Relaxed structures: CoNi3B2

Biaxial strain was applied to CoNi3B2 in the (001) plane. Positive strain is tensile. Indices refer to the conventional cell of the ordered crystal (Fmm2). On the tetragonal axes of the simpler crystal in which Co and Ni aren't told apart, (001) is of the type {110}. The atoms and the rest of the lattice relaxed, so that the only stress is the imposed one.

CoNi3B2 (Fmm2), -0.75% biaxial strain in the (001) plane, spin-polarized, relaxed in PBE (VASP):
{"group": "Fmm2", "cell": {"a": 4.204, "b": 6.985, "c": 7.085}, "sites": [["B", "8b", 0.25, 0.25, 0.2519], ["Co", "4a", 0, 0, 0.3297], ["Ni", "4a", 0, 0, 0.6656], ["Ni", "8c", 0, 0.1688, 0.0004]]}

CoNi3B2 (Fmm2), +0.75% biaxial strain in the (001) plane, spin-polarized, relaxed in PBE (VASP):
{"group": "Fmm2", "cell": {"a": 4.267, "b": 7.09, "c": 7.004}, "sites": [["B", "8b", 0.25, 0.25, 0.2518], ["Co", "4a", 0, 0, 0.3282], ["Ni", "4a", 0, 0, 0.6673], ["Ni", "8c", 0, 0.1692, 0.0004]]}

CoNi3B2 (Fmm2), +1.5% biaxial strain in the (001) plane, spin-polarized, relaxed in PBE (VASP):
{"group": "Fmm2", "cell": {"a": 4.299, "b": 7.143, "c": 6.966}, "sites": [["B", "8b", 0.25, 0.25, 0.2482], ["Co", "4a", 0, 0, 0.6725], ["Ni", "4a", 0, 0, 0.3318], ["Ni", "8c", 0, 0.1695, 0.9996]]}

CoNi3B2 (Fmm2), +1.5% biaxial strain in the (001) plane, other dimensions held, spin-polarized, relaxed in PBE (VASP):
{"group": "Fmm2", "cell": {"a": 4.299, "b": 7.143, "c": 7.043}, "sites": [["B", "8b", 0.25, 0.25, 0.2481], ["Co", "4a", 0, 0, 0.6724], ["Ni", "4a", 0, 0, 0.3321], ["Ni", "8c", 0, 0.1698, 0.9996]]}
